Tetragonal ZrTa2Fe3 from first principles

ZrTa2Fe3 was modelled from TiTa2Fe3 (P4/mmm) by replacing Ti by Nb, then replacing Nb by Zr.

The geometry is from r2SCAN (our DFT code, 500 eV cutoff) under symmetry constraints. Values from the hybrid HSE06 (our DFT code), PBEsol (our DFT code) and the machine-learned potential PET-OMat-S follow a separate relaxation.

Computing times, on virtual CPUs of a shared AMD EPYC server
Method | k-points | One run
r2SCAN (our DFT code) | 13×13×5 | 2.2 min on 1 CPU
r2SCAN (VASP) | 13×13×5 | not given
PBEsol (our DFT code) | 13×13×5 | 82 s on 1 CPU
r2SCAN+SOC (VASP) | 13×13×5 | not given
OFR2 (VASP) | 13×13×5 | not given
TPSS (VASP) | 13×13×5 | not given
HSE06 (our DFT code) | 11×11×4 | 52 s on 12 CPUs
PET-OMat-S | n/a | under 1 s on 1 CPU
PBEsol+DMFT (w2dynamics) | 14×14×4 | not given
One run is the wall time to compute the 6-atom cell from scratch, at fixed geometry with those k-points, plus any analysis of its bands, orbitals and charges, which differs between methods. DMFT's k-points and times are for primitive cells, which can have fewer atoms, and one run covers its bands and all the iterations of its loop.

r2SCAN tends to overstate a metal's moments. HSE06 tends to make a metal's bands too wide and its moments too large, so a GGA is often nearer to measurement. The density of states is a broadened average over interpolated bands, and can be 20% or more from the value at the Fermi level itself. Bulk ZrTa2Fe3 was computed with parallel spins. At its relaxed geometry under PBEsol, one antiparallel start ends about 30 meV per magnetic atom higher, and no other order was tried. That test may not hold for r2SCAN, which finds much larger moments.

The crystal is tetragonal (P4/mmm). Its primitive cell in POSCAR format:
ZrTa2Fe3
1.0
3.0858 0 0
0 3.0858 0
0 0 9.4273
Zr Fe Ta
1 3 2
Direct
0 0 0
0.5 0.5 0.5
0.5 0.5 0.1852
0.5 0.5 0.8148
0 0 0.3372
0 0 0.6628

Property | r2SCAN | HSE06 | PBEsol | PET-OMat-S
Formation energy (eV/atom) | −0.040 | n/a | −0.202 | −0.185
Spin moment per atom (μB) | 0.38 | 0.63 | 0.32 | n/a
Volume per atom (Å³) | 14.96 | n/a | 14.37 | 14.90
Bulk modulus (GPa) | 170 | n/a | 207 | 185
Density of states at E_F (states/eV per atom) | 0.64 | 0.55 | 0.76 | n/a
Shear modulus (GPa) | 76 | n/a | 65 | 60
Debye temperature from elasticity (K) | 349 | n/a | 321 | 312
Highest phonon at Γ (cm⁻¹) | n/a | n/a | 227 | 227

It has no band gap in r2SCAN. It has none in HSE06 either. Dynamical mean-field theory (PBEsol+DMFT in w2dynamics; U = 6.6 eV and J = 0.82 eV on Fe d) describes the paramagnet at 600 K. Such results depend on U and J. The paramagnet is a metal whose quasiparticles are damped, so its mass enhancement is rough. It has a mass enhancement of 1.9 and no large unscreened d moment.

At 0 K, PBEsol finds no imaginary vibration at the zone centre, though HSE06 finds it unstable, with imaginary vibration at the zone centre (down to 94i cm⁻¹).